Relaxed structures: Zr3C2

In Zr3C2, every Zr atom was replaced by Ti, Hf or Ta. Each began in the structure of Zr3C2, and the atoms and the lattice relaxed within its symmetry.

Zr3C2 (R3m), relaxed in LDA (Quantum ESPRESSO):
{"group": "R3m", "cell": {"a": 3.297, "c": 23.965}, "sites": [["C", "3a", 0, 0, 0.3857], ["C", "3a", 0, 0, 0.503], ["Zr", "3a", 0, 0, 0.0049], ["Zr", "3a", 0, 0, 0.2176], ["Zr", "3a", 0, 0, 0.7777]]}

Zr3C2 (R3m), relaxed in SCAN (VASP):
{"group": "R3m", "cell": {"a": 3.344, "c": 24.397}, "sites": [["C", "3a", 0, 0, 0.3853], ["C", "3a", 0, 0, 0.503], ["Zr", "3a", 0, 0, 0.0058], ["Zr", "3a", 0, 0, 0.2169], ["Zr", "3a", 0, 0, 0.7778]]}

Ti3C2 (R3m), relaxed in PBE (VASP):
{"group": "R3m", "cell": {"a": 3.094, "c": 22.06}, "sites": [["C", "3a", 0, 0, 0.3849], ["C", "3a", 0, 0, 0.5032], ["Ti", "3a", 0, 0, 0.005], ["Ti", "3a", 0, 0, 0.2181], ["Ti", "3a", 0, 0, 0.7777]]}

Hf3C2 (R3m), relaxed in PBE (VASP):
{"group": "R3m", "cell": {"a": 3.302, "c": 23.926}, "sites": [["C", "3a", 0, 0, 0.3852], ["C", "3a", 0, 0, 0.5029], ["Hf", "3a", 0, 0, 0.005], ["Hf", "3a", 0, 0, 0.218], ["Hf", "3a", 0, 0, 0.7778]]}

Ta3C2 (R3m), relaxed in LDA (Quantum ESPRESSO):
{"group": "R3m", "cell": {"a": 3.088, "c": 22.354}, "sites": [["C", "3a", 0, 0, 0.3849], ["C", "3a", 0, 0, 0.5044], ["Ta", "3a", 0, 0, 0.2229], ["Ta", "3a", 0, 0, 0.7773], ["Ta", "3a", 0, 0, 0.9994]]}

Ta3C2 (R3m), relaxed in SCAN (VASP):
{"group": "R3m", "cell": {"a": 3.115, "c": 22.512}, "sites": [["C", "3a", 0, 0, 0.4951], ["C", "3a", 0, 0, 0.6154], ["Ta", "3a", 0, 0, 0.0008], ["Ta", "3a", 0, 0, 0.2229], ["Ta", "3a", 0, 0, 0.7769]]}

Ta3C2 (R3m), held on the lattice of Zr3C2, relaxed in PBE (VASP):
{"group": "R3m", "cell": {"a": 3.348, "c": 24.402}, "sites": [["C", "3a", 0, 0, 0.3851], ["C", "3a", 0, 0, 0.5037], ["Ta", "3a", 0, 0, 0.0064], ["Ta", "3a", 0, 0, 0.2157], ["Ta", "3a", 0, 0, 0.778]]}
